YAu2InAl (P4/nmm)

YAu2InAl was modelled from YAu2GaAl (P4/nmm) by replacing Ga by In.

The geometry is from r2SCAN (VASP, 450 eV cutoff) under symmetry constraints. Values from PBEsol (VASP), the machine-learned potential SevenNet-l3i5 and LAK (VASP) follow a separate relaxation.

Computing times, on virtual CPUs of a shared Intel Xeon server
Method | k-points | One run
r2SCAN (VASP) | 8×8×3 | 5.9 min on 2 CPUs
PBEsol (VASP) | 8×8×3 | 3.8 min on 1 CPU
LAK (VASP) | 8×8×3 | 3.6 min on 8 CPUs
SevenNet-l3i5 | n/a | 1.7 s on 1 CPU
One run is the wall time to compute the 10-atom cell from scratch, at fixed geometry with those k-points, plus any analysis of its bands, orbitals and charges, which differs between methods.

A machine-learned potential finds that this structure, once disturbed, distorts and gains at least 25 meV per atom. In a related crystal, the density of states at E_F still moved on a denser k-mesh. Optical values are for the mean permittivity over polarisations, from direct transitions, broadened by 0.1 eV or more, and lack excitons, local fields and phonons. They have a k-mesh of their own (14×14×6), which can leave them a few per cent off. Free electrons have Gaussian fillings of 0.2 eV here, and an assumed damping of 0.1 eV. In tests on known metals, the reflectance of orange or red light was typically 5 points off, but up to 30 in coloured ones such as copper and gold. In tests on known crystals, the index and extinction at 193 nm were typically 0.1 off, and at times 0.6. The density of states is a broadened average over interpolated bands, and can be 20% or more from the value at the Fermi level itself.

The crystal is tetragonal (P4/nmm). Its primitive cell in extended XYZ format, in Å:
10
Lattice="-4.2827 0 0 0 -4.2827 0 0 0 11.5744" pbc="T T T"
Al 0 0 5.787
Al -2.141 -2.141 5.787
In -2.141 0 9.859
In 0 -2.141 1.716
Y -2.141 0 3.157
Y 0 -2.141 8.418
Au 0 0 0
Au -2.141 -2.141 0
Au -2.141 0 7.197
Au 0 -2.141 4.377

Property | Method and value
Formation energy (eV/atom) | r2SCAN gives −0.643, PBEsol gives −0.585, SevenNet-l3i5 gives −0.577, LAK gives −0.550
Volume per atom (Å³) | r2SCAN gives 21.23, PBEsol gives 20.77, SevenNet-l3i5 gives 21.52, LAK gives 22.20
Reflectance at 589 nm (%) | r2SCAN gives 52.0, PBEsol gives 52.5
Refractive index at 589 nm | r2SCAN gives 2.45, PBEsol gives 2.57
Extinction coefficient at 193 nm | r2SCAN gives 1.90, PBEsol gives 1.83
Density of states at E_F (states/eV per atom) | r2SCAN gives 0.42, PBEsol gives 0.43, LAK gives 0.38

It has no band gap in r2SCAN.

At 0 K, SevenNet-l3i5 finds it unstable against strain.